Relaxed structures: Zr3TiC4

One point defect at a time was put into Zr3TiC4: C vacancy (next to 6 Zr); Zr vacancy; Ti vacancy. The perfect cell has 32 atoms. Its lattice was held, and the atoms relaxed.

Zr3TiC4 (Pm-3m), relaxed in LDA (GPAW):
{"group": "Pm-3m", "cell": {"a": 4.555}, "sites": [["C", "1a", 0, 0, 0], ["C", "3c", 0, 0.5, 0.5], ["Ti", "1b", 0.5, 0.5, 0.5], ["Zr", "3d", 0, 0, 0.5]]}

A neutral C vacancy (next to 6 Zr) in Zr3TiC4 (Pm-3m), 32-atom cell, relaxed in r2SCAN (VASP):
{"group": "Im-3m", "cell": {"a": 9.269}, "sites": [["C", "6b", 0, 0, 0.5], ["C", "24h", 0, 0.249, 0.249], ["Ti", "8c", 0.25, 0.25, 0.25], ["Zr", "12d", 0, 0.25, 0.5], ["Zr", "12e", 0, 0, 0.257]]}

A neutral C vacancy (next to 6 Zr) in Zr3TiC4 (Pm-3m), 32-atom cell, relaxed in PBEsol (Quantum ESPRESSO):
{"group": "Im-3m", "cell": {"a": 9.185}, "sites": [["C", "6b", 0, 0, 0.5], ["C", "24h", 0, 0.2491, 0.2491], ["Ti", "8c", 0.25, 0.25, 0.25], ["Zr", "12d", 0, 0.25, 0.5], ["Zr", "12e", 0, 0, 0.2563]]}

A neutral Zr vacancy in Zr3TiC4 (Pm-3m), 32-atom cell, relaxed in r2SCAN (VASP):
{"group": "I4/mmm", "cell": {"a": 9.269, "c": 9.269}, "sites": [["C", "4d", 0, 0.5, 0.25], ["C", "4e", 0, 0, 0.2611], ["C", "8f", 0.25, 0.25, 0.25], ["C", "8i", 0, 0.2582, 0], ["C", "8j", 0, 0.2506, 0.5], ["Ti", "8h", 0.2486, 0.2486, 0], ["Zr", "2b", 0, 0, 0.5], ["Zr", "4c", 0, 0.5, 0], ["Zr", "16n", 0, 0.2476, 0.2473]]}

A neutral Zr vacancy in Zr3TiC4 (Pm-3m), 32-atom cell, relaxed in PBEsol (Quantum ESPRESSO):
{"group": "I4/mmm", "cell": {"a": 9.185, "c": 9.185}, "sites": [["C", "4d", 0, 0.5, 0.25], ["C", "4e", 0, 0, 0.2594], ["C", "8f", 0.25, 0.25, 0.25], ["C", "8i", 0, 0.2566, 0], ["C", "8j", 0, 0.2505, 0.5], ["Ti", "8h", 0.2488, 0.2488, 0], ["Zr", "2b", 0, 0, 0.5], ["Zr", "4c", 0, 0.5, 0], ["Zr", "16n", 0, 0.2479, 0.2477]]}

A neutral Ti vacancy in Zr3TiC4 (Pm-3m), 32-atom cell, relaxed in r2SCAN (VASP):
{"group": "Im-3m", "cell": {"a": 9.269}, "sites": [["C", "8c", 0.25, 0.25, 0.25], ["C", "12d", 0, 0.25, 0.5], ["C", "12e", 0, 0, 0.2709], ["Ti", "6b", 0, 0, 0.5], ["Zr", "24h", 0, 0.2488, 0.2488]]}

A neutral Ti vacancy in Zr3TiC4 (Pm-3m), 32-atom cell, relaxed in PBEsol (Quantum ESPRESSO):
{"group": "Im-3m", "cell": {"a": 9.185}, "sites": [["C", "8c", 0.25, 0.25, 0.25], ["C", "12d", 0, 0.25, 0.5], ["C", "12e", 0, 0, 0.2697], ["Ti", "6b", 0, 0, 0.5], ["Zr", "24h", 0, 0.249, 0.249]]}

A neutral Ti vacancy in Zr3TiC4 (Pm-3m), 32-atom cell, relaxed in LDA (GPAW):
{"group": "Im-3m", "cell": {"a": 9.11}, "sites": [["C", "8c", 0.25, 0.25, 0.25], ["C", "12d", 0, 0.25, 0.5], ["C", "12e", 0, 0, 0.2696], ["Ti", "6b", 0, 0, 0.5], ["Zr", "24h", 0, 0.249, 0.249]]}
